Relaxed structures: KCl2

Films of KCl2 were cut with (001) or (010) faces. Each has the bulk's composition, and bare surfaces. The in-plane lattice was held at the bulk's, and all atoms relaxed.

KCl2 (C2/m), relaxed in HSE06 (VASP):
{"group": "C2/m", "cell": {"a": 20.581, "b": 4.401, "c": 4.478, "beta": 94.26}, "sites": [["Cl", "4i", 0.0448, 0.5, 0.9206], ["Cl", "4i", 0.177, 0.5, 0.7198], ["K", "4i", 0.1686, 0, 0.2193]]}

KCl2 (C2/m), relaxed in PBEsol (GPAW):
{"group": "C2/m", "cell": {"a": 19.495, "b": 4.307, "c": 4.398, "beta": 93.62}, "sites": [["Cl", "4i", 0.05, 0.5, 0.9129], ["Cl", "4i", 0.1796, 0.5, 0.7167], ["K", "4i", 0.1601, 0, 0.2163]]}

KCl2 (C2/m), relaxed in r2SCAN (VASP):
{"group": "C2/m", "cell": {"a": 19.936, "b": 4.351, "c": 4.443, "beta": 94.88}, "sites": [["Cl", "4i", 0.0475, 0.5, 0.9147], ["Cl", "4i", 0.1785, 0.5, 0.7137], ["K", "4i", 0.163, 0, 0.2113]]}

The (001) surface of KCl2 (C2/m), 8.8 Å film, relaxed in HSE06 (VASP):
12
Lattice="4.4014 0 0 -2.2007 10.308 0 0 0 19.9065" pbc="T T F"
Cl 2.201 4.061 6.244
Cl 2.201 1.858 6.55
Cl 0 9.87 6.918
K 2.201 7.809 7.548
K 0 3.427 8.464
Cl 0 6.467 9.227
Cl 2.201 2.972 10.68
K 2.201 6.012 11.443
K 0 1.63 12.359
Cl 0 9.877 12.988
Cl 0 7.581 13.357
Cl 0 5.378 13.663

The (001) surface of KCl2 (C2/m), 8.8 Å film, relaxed in PBEsol (GPAW):
12
Lattice="4.3069 0 0 -2.1535 9.7476 0 0 0 19.9065" pbc="T T F"
Cl 2.153 4.107 6.35
Cl 2.153 1.81 6.51
Cl 0 9.296 6.71
K 2.153 7.205 7.445
K 0 3.218 8.456
Cl 0 6.193 9.284
Cl 2.153 2.732 10.622
K 2.153 5.707 11.45
K 0 1.721 12.461
Cl 0 9.377 13.197
Cl 0 7.115 13.396
Cl 0 4.818 13.557

The (001) surface of KCl2 (C2/m), 8.8 Å film, relaxed in r2SCAN (VASP):
12
Lattice="4.3499 0 0 -2.1749 9.9697 0 0 0 19.9065" pbc="T T F"
Cl 2.175 4.171 6.339
Cl 2.175 1.861 6.54
Cl 0 9.561 6.815
K 2.175 7.369 7.403
K 0 3.289 8.468
Cl 0 6.312 9.247
Cl 2.175 2.817 10.659
K 2.175 5.84 11.438
K 0 1.76 12.503
Cl 0 9.537 13.091
Cl 0 7.268 13.366
Cl 0 4.958 13.568

The (010) surface of KCl2 (C2/m), 8.7 Å film, relaxed in HSE06 (VASP):
24
Lattice="4.4779 -0.0292 0 -1.3584 20.5698 0 0 0 19.4986" pbc="T T F"
Cl 4.082 0.896 6.301
Cl -0.963 19.645 6.301
Cl 3.063 3.744 6.412
Cl 0.057 16.797 6.412
K 3.038 6.579 6.816
K 0.081 13.962 6.816
K 0.819 3.248 8.36
K 2.3 17.293 8.36
Cl -0.258 9.356 8.534
Cl 3.377 11.185 8.534
Cl 0.806 6.698 8.773
Cl 2.314 13.843 8.773
Cl 2.993 3.558 10.726
Cl 0.127 16.983 10.726
Cl 4.056 0.9 10.964
Cl -0.937 19.64 10.964
K 2.98 7.008 11.138
K 0.14 13.533 11.138
K 0.761 3.677 12.683
K 2.359 16.864 12.683
Cl 0.736 6.512 13.086
Cl 2.383 14.029 13.086
Cl -0.284 9.36 13.198
Cl 3.403 11.181 13.198

The (010) surface of KCl2 (C2/m), 8.7 Å film, relaxed in PBEsol (GPAW):
24
Lattice="4.3985 -0.002 0 -1.2235 19.4568 0 0 0 19.4986" pbc="T T F"
Cl 3.992 0.971 6.235
Cl -0.817 18.483 6.235
Cl 3.091 3.611 6.347
Cl 0.084 15.844 6.347
K 2.987 6.373 6.984
K 0.188 13.082 6.984
K 0.898 2.899 8.253
K 2.277 16.556 8.253
Cl -0.173 8.739 8.724
Cl 3.348 10.716 8.724
Cl 0.803 6.236 8.942
Cl 2.372 13.219 8.942
Cl 2.984 3.491 10.556
Cl 0.191 15.964 10.556
Cl 3.96 0.987 10.775
Cl -0.785 18.467 10.775
K 2.889 6.828 11.246
K 0.286 12.627 11.246
K 0.8 3.353 12.515
K 2.375 16.102 12.515
Cl 0.696 6.116 13.151
Cl 2.479 13.339 13.151
Cl -0.205 8.755 13.264
Cl 3.38 10.7 13.264

The (010) surface of KCl2 (C2/m), 8.7 Å film, relaxed in r2SCAN (VASP):
24
Lattice="4.4419 -0.0522 0 -1.4575 19.8874 0 0 0 19.4986" pbc="T T F"
Cl 4.02 0.89 6.305
Cl -1.035 18.945 6.305
Cl 3 3.633 6.391
Cl -0.016 16.202 6.391
K 2.992 6.457 6.85
K -0.007 13.378 6.85
K 0.777 3.069 8.345
K 2.207 16.767 8.345
Cl -0.28 8.983 8.657
Cl 3.265 10.852 8.657
Cl 0.779 6.4 8.835
Cl 2.205 13.435 8.835
Cl 2.934 3.491 10.663
Cl 0.051 16.344 10.663
Cl 3.993 0.908 10.842
Cl -1.009 18.927 10.842
K 2.936 6.823 11.154
K 0.049 13.012 11.154
K 0.722 3.435 12.649
K 2.263 16.401 12.649
Cl 0.713 6.258 13.108
Cl 2.272 13.577 13.108
Cl -0.307 9.001 13.193
Cl 3.291 10.834 13.193
